Relaxed structures: NbP

One point defect at a time was put into NbP: P vacancy; Nb vacancy; Li interstitial. The perfect cell has 36 atoms. Its lattice was held, and the atoms relaxed.

A neutral P vacancy in NbP (I41md), 36-atom cell, relaxed in PBEsol (Quantum ESPRESSO):
{"group": "Imm2", "cell": {"a": 9.957, "b": 9.957, "c": 11.286}, "sites": [["Nb", "2a", 0, 0, 0.1664], ["Nb", "2b", 0, 0.5, 0.4176], ["Nb", "4c", 0.1662, 0.5, 0.6663], ["Nb", "4c", 0.1667, 0, 0.917], ["Nb", "4d", 0, 0.1681, 0.4163], ["Nb", "4d", 0, 0.3344, 0.1665], ["Nb", "8e", 0.1664, 0.3336, 0.9163], ["Nb", "8e", 0.1675, 0.1663, 0.6663], ["P", "2b", 0, 0.5, 0.8341], ["P", "4c", 0.1631, 0, 0.3371], ["P", "4c", 0.1692, 0.5, 0.0841], ["P", "4d", 0, 0.1649, 0.8324], ["P", "4d", 0, 0.3308, 0.5841], ["P", "8e", 0.1672, 0.3323, 0.3334], ["P", "8e", 0.1673, 0.1673, 0.0848]]}

A neutral Nb vacancy in NbP (I41md), 36-atom cell, relaxed in PBEsol (Quantum ESPRESSO):
{"group": "Imm2", "cell": {"a": 9.957, "b": 9.957, "c": 11.286}, "sites": [["Nb", "2b", 0, 0.5, 0.4169], ["Nb", "4c", 0.1656, 0.5, 0.6654], ["Nb", "4c", 0.1707, 0, 0.9196], ["Nb", "4d", 0, 0.1636, 0.4155], ["Nb", "4d", 0, 0.3349, 0.1658], ["Nb", "8e", 0.1668, 0.1668, 0.6664], ["Nb", "8e", 0.1675, 0.3341, 0.9171], ["P", "2a", 0, 0, 0.5844], ["P", "2b", 0, 0.5, 0.8334], ["P", "4c", 0.1676, 0.5, 0.083], ["P", "4c", 0.1684, 0, 0.3275], ["P", "4d", 0, 0.1641, 0.8358], ["P", "4d", 0, 0.332, 0.5826], ["P", "8e", 0.1633, 0.1665, 0.0875], ["P", "8e", 0.1653, 0.3318, 0.3343]]}

A neutral Li interstitial in NbP (I41md), 36-atom cell, relaxed in PBEsol (Quantum ESPRESSO):
{"group": "Imm2", "cell": {"a": 9.957, "b": 9.957, "c": 11.286}, "sites": [["Li", "2a", 0, 0, 0.6693], ["Nb", "2a", 0, 0, 0.0815], ["Nb", "2b", 0, 0.5, 0.8322], ["Nb", "4c", 0.1663, 0.5, 0.5835], ["Nb", "4c", 0.1693, 0, 0.3295], ["Nb", "4d", 0, 0.1668, 0.8361], ["Nb", "4d", 0, 0.3339, 0.0828], ["Nb", "8e", 0.164, 0.3299, 0.3351], ["Nb", "8e", 0.1686, 0.1659, 0.5823], ["P", "2a", 0, 0, 0.4867], ["P", "2b", 0, 0.5, 0.2519], ["P", "4c", 0.1661, 0.5, 0.9992], ["P", "4c", 0.1816, 0, 0.7577], ["P", "4d", 0, 0.1656, 0.2484], ["P", "4d", 0, 0.3325, 0.5031], ["P", "8e", 0.1657, 0.332, 0.7505], ["P", "8e", 0.1672, 0.1672, 0.0014]]}
